Orthorhombic SrZn2GaGe from first principles

The starting structure is a calculated one from the Alexandria database (agm005002944).

The geometry is from r2SCAN (our DFT code, 500 eV cutoff) under symmetry constraints. Values from PBEsol (our DFT code) follow a separate relaxation.

Computing times, on virtual CPUs of a shared Intel Xeon server
Method | k-points | One run
r2SCAN (our DFT code) | 10×10×10 | 3.9 min on 1 CPU
PBEsol (our DFT code) | 10×10×10 | 2.2 min on 1 CPU
r2SCAN-L (VASP) | 10×10×10 | not given
r2SCAN+rVV10 (VASP) | 10×10×10 | not given
HSE06 (our DFT code) | 8×8×8 | 3.5 min on 6 CPUs
HISS (our DFT code) | 8×8×8 | 3.8 min on 6 CPUs
One run is the wall time to compute the 5-atom cell from scratch, at fixed geometry with those k-points, plus any analysis of its bands, orbitals and charges, which differs between methods.

The plasma energy is the unscreened one, from the bands' slopes on the Fermi surface, which was sampled on a fine grid of its own, and not on the k-mesh. It is not the plasmon's energy, which is shifted by transitions between bands. Among metals that have been measured, Drude fits to optical data mostly come within 10% of such values for simple and noble metals. They are up to about 40% lower for transition metals and their compounds, and lower still for strongly correlated ones. The mean over directions is a root mean square. The resistivity is only the part that phonons cause in a perfect, ordered crystal, by the Boltzmann equation with harmonic phonons and no thermal expansion. In tests, half of 74 compounds measured 1.1 to 2 times r2SCAN's value, or 1.2 to 2.1 times PBEsol's, in part from their defects. A quarter measured more, carbides often several times as much, and a few about a third less than was computed. The mean over directions is the inverse of the mean conductivity, and is near a polycrystal's value.

The crystal is orthorhombic (Imm2). Its primitive cell in fractional coordinates:
a, b, c = 4.216, 4.337, 6.274 Å; α, β, γ = 110.22°, 109.63°, 90°
Zn 0.6186 0.6186 0.2372
Zn 0.2497 0.7497 0.4994
Ga 0.7444 0.2444 0.4888
Ge 0.388 0.388 0.7761
Sr 0.0003 0.0003 0.0007

Method | Formation energy (eV/atom) | Volume per atom (Å³) | Resistivity from phonons at 300 K (mean over directions), in μΩ cm | Drude plasma energy (mean over directions), in eV
r2SCAN | −0.417 | 20.11 | 18.3 | 4.45
PBEsol | −0.391 | 19.61 | 17.0 | 4.50

It has no band gap in r2SCAN. It has none in HSE06 or HISS either.

At 0 K, r2SCAN finds no imaginary vibration in a supercell of 135 atoms.